Relaxed structures: CuZnTe2

Films of CuZnTe2 with (11-20) faces were cut to different thicknesses. Each has the bulk's composition, and bare surfaces. The in-plane lattice was held at the bulk's, and all atoms relaxed.

The (11-20) surface of CuZnTe2 (P3m1), 4.1 Å film, relaxed in r2SCAN (VASP):
8
Lattice="7.0568 0 0 0 7.2336 0 0 0 15.0665" pbc="T T F"
Te 6.12 3.474 5.971
Te 2.479 1.254 6.833
Cu 3.841 3.335 6.909
Zn 7.04 1.581 7.448
Zn 7.04 5.198 7.618
Te 2.479 4.871 8.234
Cu 3.841 6.952 8.158
Te 6.12 7.091 9.096

The (11-20) surface of CuZnTe2 (P3m1), 4.1 Å film, relaxed in PBEsol (GPAW):
8
Lattice="6.9961 0 0 0 7.1556 0 0 0 15.0665" pbc="T T F"
Te 6.089 3.41 5.937
Te 2.447 1.253 6.9
Cu 3.825 3.307 6.863
Zn 6.953 1.571 7.492
Zn 6.953 5.149 7.575
Te 2.447 4.831 8.166
Cu 3.825 6.884 8.204
Te 6.089 6.988 9.13

The (11-20) surface of CuZnTe2 (P3m1), 6.2 Å film, relaxed in r2SCAN (VASP):
12
Lattice="7.0568 0 0 0 7.2336 0 0 0 17.133" pbc="T T F"
Te 6.106 3.798 6.236
Te 2.614 1.118 6.436
Zn 0.146 1.607 6.935
Cu 3.835 3.204 7.104
Cu 3.425 0.007 8.566
Zn 6.941 4.686 8.566
Te 2.56 4.838 8.566
Te 6.004 7.184 8.566
Cu 3.835 3.204 10.029
Zn 0.146 1.607 10.198
Te 2.614 1.118 10.697
Te 6.106 3.798 10.897

The (11-20) surface of CuZnTe2 (P3m1), 6.2 Å film, relaxed in PBEsol (GPAW):
12
Lattice="6.9961 0 0 0 7.1556 0 0 0 17.133" pbc="T T F"
Te 6.035 3.779 6.261
Te 2.578 1.09 6.432
Zn 0.139 1.609 6.969
Cu 3.812 3.123 7.163
Cu 3.407 0.045 8.566
Zn 6.912 4.628 8.566
Te 2.556 4.813 8.566
Te 5.946 7.091 8.566
Cu 3.812 3.123 9.97
Zn 0.139 1.609 10.164
Te 2.578 1.09 10.701
Te 6.035 3.779 10.872

The (11-20) surface of CuZnTe2 (P3m1), 8.3 Å film, relaxed in r2SCAN (VASP):
16
Lattice="7.0568 0 0 0 7.2336 0 0 0 19.1995" pbc="T T F"
Te 6.158 3.84 6.102
Te 2.591 1.18 6.541
Zn 0.1 1.676 7.027
Cu 3.902 3.247 6.958
Zn 7.023 4.744 8.391
Cu 3.453 7.147 8.531
Te 2.635 4.723 8.587
Te 6.044 7.199 8.618
Te 2.635 1.107 10.612
Te 6.044 3.582 10.581
Cu 3.453 3.531 10.669
Zn 7.023 1.128 10.808
Zn 0.1 5.292 12.173
Cu 3.902 6.864 12.241
Te 2.591 4.797 12.659
Te 6.158 0.224 13.097

The (11-20) surface of CuZnTe2 (P3m1), 8.3 Å film, relaxed in PBEsol (GPAW):
16
Lattice="6.9961 0 0 0 7.1556 0 0 0 19.1995" pbc="T T F"
Te 6.099 3.831 6.124
Te 2.552 1.161 6.576
Cu 3.884 3.19 6.991
Zn 0.086 1.688 7.075
Zn 6.978 4.69 8.406
Cu 3.432 7.059 8.535
Te 2.617 4.661 8.601
Te 5.984 7.114 8.637
Te 2.617 1.083 10.598
Te 5.984 3.537 10.562
Cu 3.432 3.481 10.664
Zn 6.978 1.112 10.793
Zn 0.086 5.266 12.125
Cu 3.884 6.768 12.208
Te 2.552 4.739 12.623
Te 6.099 0.253 13.076
